Crystal record: Sc4Si3Ge (Cm)

Sc4Si3Ge was modelled from ScSi (Cmcm) by replacing 25% of the Si by Ge in an ordered pattern.

We optimised the atoms and lattice with plane-wave r2SCAN in VASP, keeping the symmetry. For comparison we relaxed it with PBEsol (VASP) and the machine-learned potential MACE-MPA-0.

Computing times, on virtual CPUs of a shared AMD EPYC server
Method | k-points | One run
r2SCAN (VASP) | 7×7×7 | not given
r2SCAN (GPAW) | 7×7×7 | 30 min on 8 CPUs
PBEsol (VASP) | 7×7×7 | not given
rMS-RPBEl (VASP) | 7×7×7 | not given
MACE-MPA-0 | n/a | under 1 s on 1 CPU
One run is the wall time to compute the 8-atom cell from scratch, at fixed geometry with those k-points, plus any analysis of its bands, orbitals and charges, which differs between methods.

The density of states is a broadened average over interpolated bands, and can be 20% or more from the value at the Fermi level itself.

Monoclinic, Cm (No. 8), with a = 8.009 Å, b = 7.381 Å, c = 5.360 Å, β = 111.9°
Ge 2a (0.667, 0, 0.170)
Si 2a (0.165, 0, 0.160), 4b (0.083, 0.247, 0.834)
Sc 2a (0.806, 0, 0.727), 2a (0.306, 0, 0.720), 4b (0.444, 0.250, 0.278)

Property | Method and value
Formation energy (eV/atom) | r2SCAN gives −0.881, PBEsol gives −0.901, MACE-MPA-0 gives −0.827
Volume per atom (Å³) | r2SCAN gives 18.37, PBEsol gives 17.89, MACE-MPA-0 gives 18.33
Bulk modulus (GPa) | MACE-MPA-0 gives 92
Density of states within 0.4 eV of E_F (states/eV per atom) | r2SCAN gives 0.49, PBEsol gives 0.53

It has no band gap in r2SCAN, and the states at the Fermi level are mainly Sc d.

At 0 K, MACE-MPA-0 finds no imaginary vibration in a supercell of 64 atoms. Its r2SCAN energy of mixing from ScSi and ScGe in the Cmcm structure is +5 meV/atom.